Relaxed structures: Te2Se7

One point defect at a time was put into Te2Se7: Se vacancy (site 5 of 7); Te vacancy (site 1 of 2). The perfect cell has 36 atoms. Its lattice was held, and the atoms relaxed.

A neutral Se vacancy (site 5 of 7) in Te2Se7 (P1), 36-atom cell, relaxed in PBEsol (VASP):
35
Lattice="-4.0785 -7.068 -5.2719 4.067 -7.1357 5.3696 -4.0635 -0.0772 10.6338" pbc="T T T"
Se -3.104 -7.138 -1.861
Se -0.569 -0.898 -0.043
Se -0.597 -7.967 0.104
Se -2.649 -4.547 0.12
Se -4.689 -6.398 1.723
Se -0.438 -13.372 1.843
Se -2.65 -2.723 1.806
Se -2.637 -9.746 1.853
Se -0.502 -6.179 1.865
Te -6.896 -7.117 3.506
Te -3.002 -7.104 3.502
Te -0.916 -10.665 3.641
Se 1.013 -7.12 3.585
Te -0.948 -3.51 3.66
Se -0.473 -8.006 5.317
Se -2.598 -11.574 5.449
Se -4.605 -8.055 5.441
Se -2.643 -4.601 5.384
Se 1.5 -4.456 5.403
Se -4.621 -6.263 7.121
Se -0.491 -6.263 7.103
Se -2.499 -9.775 7.195
Se -2.565 -2.774 7.165
Se -1.023 -10.653 8.927
Te -5.012 -10.645 8.93
Te 1.182 -7.184 8.888
Te -4.982 -3.667 8.901
Se -1.089 -3.601 8.919
Te -2.941 -7.15 8.962
Se -2.532 -11.591 10.647
Se -0.523 -8.111 10.712
Se -2.558 -4.441 10.693
Se -2.578 -9.863 12.44
Se -0.537 -6.322 12.408
Se -2.657 -2.586 12.424

A neutral Te vacancy (site 1 of 2) in Te2Se7 (P1), 36-atom cell, relaxed in PBEsol (VASP):
35
Lattice="-4.0785 -7.068 -5.2719 4.067 -7.1357 5.3696 -4.0635 -0.0772 10.6338" pbc="T T T"
Se -2.99 -7.06 -1.779
Se -0.491 -0.894 0.005
Se -0.619 -7.956 0.132
Se -4.584 -7.849 0.079
Se -2.616 -4.497 0.116
Se -0.444 -13.36 1.849
Se -2.657 -9.86 1.81
Se -4.53 -6.249 1.809
Se -2.654 -2.683 1.76
Se -0.579 -6.226 1.902
Te -0.946 -10.696 3.634
Te -6.771 -7.148 3.604
Se 0.951 -7.107 3.587
Te -0.953 -3.561 3.585
Se -4.53 -8.021 5.348
Se -0.575 -7.987 5.297
Se -2.683 -11.583 5.431
Se 1.469 -4.527 5.409
Se -2.656 -4.438 5.406
Se -0.579 -6.293 7.049
Se -2.619 -9.784 7.128
Se -4.697 -6.386 7.059
Se -2.524 -2.72 7.147
Te -4.985 -10.725 8.909
Se -1.069 -10.682 8.896
Te -2.953 -7.186 8.949
Te 1.182 -7.163 8.912
Te -4.982 -3.62 8.886
Se -1.031 -3.637 8.919
Se -2.52 -11.575 10.653
Se -2.575 -4.496 10.66
Se -0.52 -8.056 10.76
Se -2.605 -9.834 12.426
Se -2.613 -2.735 12.363
Se -0.52 -6.316 12.469
